Relaxed structures: Mn5Ge3

In Mn5Ge3, a fraction x of the Mn atoms was replaced by Fe. Every composition used one cell of 8 atoms with 5 of these sites, and the atoms and the lattice relaxed.

Mn5Ge3 (Im-3m), spin-polarized, relaxed in PBEsol (VASP):
{"group": "Im-3m", "cell": {"a": 5.707}, "sites": [["Ge", "6b", 0, 0, 0.5], ["Mn", "2a", 0, 0, 0], ["Mn", "8c", 0.25, 0.25, 0.25]]}

Mn5Ge3 (Im-3m), spin-polarized, relaxed in rVV10 (our DFT code):
{"group": "Im-3m", "cell": {"a": 5.813}, "sites": [["Ge", "6b", 0, 0, 0.5], ["Mn", "2a", 0, 0, 0], ["Mn", "8c", 0.25, 0.25, 0.25]]}

Mn5Ge3 (Im-3m), spin-polarized, relaxed in r2SCAN (our DFT code) (doubtful):
{"group": "Im-3m", "cell": {"a": 6.158}, "sites": [["Ge", "6b", 0, 0, 0.5], ["Mn", "2a", 0, 0, 0], ["Mn", "8c", 0.25, 0.25, 0.25]]}

Mn3Fe2Ge3 (Fmmm), spin-polarized, relaxed in rVV10 (our DFT code):
{"group": "Fmmm", "cell": {"a": 5.747, "b": 8.181, "c": 8.205}, "sites": [["Fe", "8e", 0.25, 0.25, 0], ["Ge", "4b", 0, 0, 0.5], ["Ge", "8c", 0, 0.25, 0.25], ["Mn", "4a", 0, 0, 0], ["Mn", "8d", 0.25, 0, 0.25]]}

Mn2Fe3Ge3 (R-3m), spin-polarized, relaxed in rVV10 (our DFT code) (doubtful):
{"group": "R-3m", "cell": {"a": 8.145, "c": 5.001}, "sites": [["Fe", "9d", 0, 0.5, 0.5], ["Ge", "9e", 0, 0.5, 0], ["Mn", "3a", 0, 0, 0], ["Mn", "3b", 0, 0, 0.5]]}

Mn2Fe3Ge3 (R-3m), spin-polarized, relaxed in r2SCAN (our DFT code) (doubtful):
{"group": "R-3m", "cell": {"a": 8.288, "c": 5.133}, "sites": [["Fe", "9d", 0, 0.5, 0.5], ["Ge", "9e", 0, 0.5, 0], ["Mn", "3a", 0, 0, 0], ["Mn", "3b", 0, 0, 0.5]]}

MnFe4Ge3 (Im-3m), spin-polarized, relaxed in rVV10 (our DFT code):
{"group": "Im-3m", "cell": {"a": 5.754}, "sites": [["Fe", "8c", 0.25, 0.25, 0.25], ["Ge", "6b", 0, 0, 0.5], ["Mn", "2a", 0, 0, 0]]}

MnFe4Ge3 (Im-3m), spin-polarized, relaxed in r2SCAN (our DFT code) (doubtful):
{"group": "Im-3m", "cell": {"a": 5.831}, "sites": [["Fe", "8c", 0.25, 0.25, 0.25], ["Ge", "6b", 0, 0, 0.5], ["Mn", "2a", 0, 0, 0]]}

Fe5Ge3 (Im-3m), spin-polarized, relaxed in rVV10 (our DFT code):
{"group": "Im-3m", "cell": {"a": 5.755}, "sites": [["Fe", "2a", 0, 0, 0], ["Fe", "8c", 0.25, 0.25, 0.25], ["Ge", "6b", 0, 0, 0.5]]}
